Relaxed structures: Mg3ScZn8

One point defect at a time was put into Mg3ScZn8: Zn vacancy (site 1 of 4); Zn vacancy (site 3 of 4); Sc-on-Zn antisite (site 4 of 4). The perfect cell has 36 atoms. Its lattice was held, and the atoms relaxed.

A neutral Zn vacancy (site 1 of 4) in Mg3ScZn8 (P3m1), 36-atom cell, relaxed in r2SCAN:
{"group": "P31m", "cell": {"a": 8.922, "c": 8.426}, "sites": [["Mg", "3c", 0, 0.3342, 0.6245], ["Mg", "3c", 0, 0.6649, 0.497], ["Mg", "3c", 0, 0.6684, 0.1246], ["Sc", "3c", 0, 0.3313, 0.9946], ["Zn", "1a", 0, 0, 0.0589], ["Zn", "2b", "1/3", "2/3", 0.0575], ["Zn", "2b", "1/3", "2/3", 0.5512], ["Zn", "3c", 0, 0.1644, 0.3186], ["Zn", "3c", 0, 0.8323, 0.808], ["Zn", "6d", 0.1635, 0.4913, 0.3081], ["Zn", "6d", 0.1646, 0.6679, 0.8059]]}

A neutral Zn vacancy (site 1 of 4) in Mg3ScZn8 (P3m1), 36-atom cell, relaxed in PBEsol:
{"group": "P31m", "cell": {"a": 8.884, "c": 8.387}, "sites": [["Mg", "3c", 0, 0.3334, 0.625], ["Mg", "3c", 0, 0.6653, 0.4968], ["Mg", "3c", 0, 0.6681, 0.1235], ["Sc", "3c", 0, 0.3311, 0.9949], ["Zn", "1a", 0, 0, 0.0593], ["Zn", "2b", "1/3", "2/3", 0.0573], ["Zn", "2b", "1/3", "2/3", 0.5513], ["Zn", "3c", 0, 0.1646, 0.3191], ["Zn", "3c", 0, 0.8324, 0.8078], ["Zn", "6d", 0.1634, 0.4915, 0.3076], ["Zn", "6d", 0.1644, 0.6674, 0.8065]]}

A neutral Zn vacancy (site 3 of 4) in Mg3ScZn8 (P3m1), 36-atom cell, relaxed in r2SCAN:
35
Lattice="0 0 8.4262 7.7264 -4.4609 0 7.7264 4.4609 0" pbc="T T T"
Sc 0.003 -0.002 0.036
Sc 5.152 0.004 0.009
Sc 10.299 -0.003 0.009
Zn 6.386 -2.193 1.616
Zn 8.968 -2.249 1.623
Zn 2.608 -0.074 1.624
Zn 7.737 -0.019 1.617
Zn 12.819 0.027 1.616
Zn 3.885 2.23 1.617
Zn 9.094 2.239 1.624
Zn 6.432 2.279 1.623
Mg 7.724 -4.46 3.166
Mg 5.17 0.017 3.166
Mg 10.297 -0.025 3.166
Zn 5.126 -2.959 3.713
Zn 2.578 1.475 3.753
Zn 7.739 1.491 3.753
Mg 2.585 -1.493 4.196
Mg 7.718 -1.499 4.218
Mg 12.884 -1.474 4.218
Zn 6.477 -3.739 5.832
Zn 5.145 -1.463 5.815
Zn 10.315 -1.451 5.827
Zn 1.272 0.718 5.833
Zn 3.899 0.738 5.835
Zn 6.414 0.715 5.827
Zn 9.036 0.715 5.835
Zn 11.566 0.736 5.815
Zn 7.74 3 5.833
Mg 2.58 -1.49 7.381
Mg 7.718 -1.5 7.395
Mg 12.884 -1.473 7.395
Zn 5.115 -2.953 7.964
Zn 2.577 1.482 7.955
Zn 7.731 1.488 7.955

A neutral Zn vacancy (site 3 of 4) in Mg3ScZn8 (P3m1), 36-atom cell, relaxed in PBEsol:
35
Lattice="0 0 8.3867 7.6939 -4.4421 0 7.6939 4.4421 0" pbc="T T T"
Sc 0.003 -0.002 0.035
Sc 5.135 0.01 0.005
Sc 10.252 -0.01 0.005
Zn 6.356 -2.182 1.606
Zn 8.929 -2.243 1.612
Zn 2.609 -0.079 1.612
Zn 7.704 -0.02 1.605
Zn 12.762 0.029 1.606
Zn 3.869 2.222 1.605
Zn 9.067 2.223 1.612
Zn 6.407 2.273 1.612
Mg 7.692 -4.441 3.145
Mg 5.144 0.01 3.14
Mg 10.258 -0.018 3.14
Zn 5.101 -2.945 3.698
Zn 2.566 1.468 3.733
Zn 7.705 1.486 3.733
Mg 2.575 -1.486 4.181
Mg 7.688 -1.492 4.201
Mg 12.829 -1.47 4.201
Zn 6.447 -3.722 5.81
Zn 5.124 -1.455 5.794
Zn 10.269 -1.446 5.8
Zn 1.265 0.714 5.808
Zn 3.882 0.735 5.809
Zn 6.386 0.714 5.8
Zn 8.999 0.712 5.809
Zn 11.516 0.732 5.794
Zn 7.708 2.989 5.808
Mg 2.575 -1.486 7.366
Mg 7.684 -1.494 7.366
Mg 12.83 -1.465 7.366
Zn 5.083 -2.935 7.933
Zn 2.565 1.474 7.918
Zn 7.7 1.483 7.918

A neutral Sc-on-Zn antisite (site 4 of 4) in Mg3ScZn8 (P3m1), 36-atom cell, relaxed in r2SCAN:
36
Lattice="0 0 8.4262 7.7264 -4.4609 0 7.7264 4.4609 0" pbc="T T T"
Sc 5.197 0.028 0.011
Sc 10.317 -0.008 0.024
Sc 7.725 4.407 0.011
Zn 3.868 -2.207 1.612
Zn 6.481 -2.219 1.629
Zn 8.996 -2.246 1.612
Zn 11.591 -2.217 1.616
Zn 2.587 -0.042 1.629
Zn 12.866 -0.008 1.616
Zn 6.4 2.253 1.576
Zn 7.748 -0.036 1.654
Zn 9.056 2.23 1.654
Mg 7.718 -4.454 3.137
Mg 5.141 0.004 3.137
Mg 10.307 -0.003 3.096
Zn 7.611 1.553 3.693
Zn 5.152 -2.965 3.76
Zn 2.568 1.482 3.76
Mg 7.706 -1.532 4.208
Mg 12.835 -1.463 4.199
Mg 2.604 -1.447 4.208
Zn 6.458 -3.727 5.834
Zn 5.169 -1.447 5.834
Zn 1.263 0.708 5.834
Zn 3.881 0.732 5.834
Sc 9.007 0.748 5.795
Zn 6.337 0.771 5.8
Zn 7.652 3.048 5.8
Zn 10.333 -1.51 5.864
Zn 11.625 0.728 5.864
Mg 7.759 -1.554 7.421
Mg 2.65 -1.482 7.421
Mg 5.155 2.972 7.409
Zn 5.202 -2.927 7.965
Zn 2.56 1.419 7.965
Zn 7.722 1.49 7.993

A neutral Sc-on-Zn antisite (site 4 of 4) in Mg3ScZn8 (P3m1), 36-atom cell, relaxed in PBEsol:
36
Lattice="0 0 8.3867 7.6939 -4.4421 0 7.6939 4.4421 0" pbc="T T T"
Sc 5.175 0.029 0.009
Sc 10.273 -0.008 0.021
Sc 7.691 4.388 0.009
Zn 3.851 -2.197 1.601
Zn 6.452 -2.209 1.619
Zn 8.958 -2.237 1.601
Zn 11.542 -2.206 1.607
Zn 2.575 -0.041 1.619
Zn 7.714 -0.035 1.639
Zn 12.811 -0.008 1.607
Zn 6.372 2.244 1.568
Zn 9.017 2.221 1.639
Mg 7.686 -4.434 3.119
Mg 5.118 0.003 3.119
Mg 10.261 -0.002 3.085
Zn 5.131 -2.952 3.741
Zn 2.558 1.475 3.741
Zn 7.585 1.544 3.678
Mg 7.676 -1.518 4.195
Mg 12.785 -1.459 4.183
Mg 2.588 -1.446 4.195
Zn 6.432 -3.713 5.809
Zn 10.291 -1.5 5.838
Zn 5.144 -1.441 5.808
Zn 1.256 0.708 5.808
Zn 3.867 0.728 5.809
Sc 8.972 0.743 5.772
Zn 11.574 0.722 5.838
Zn 6.317 0.763 5.778
Zn 7.627 3.032 5.778
Mg 2.634 -1.478 7.389
Mg 7.726 -1.542 7.389
Mg 5.132 2.96 7.379
Zn 5.18 -2.915 7.926
Zn 2.55 1.414 7.926
Zn 7.685 1.486 7.951
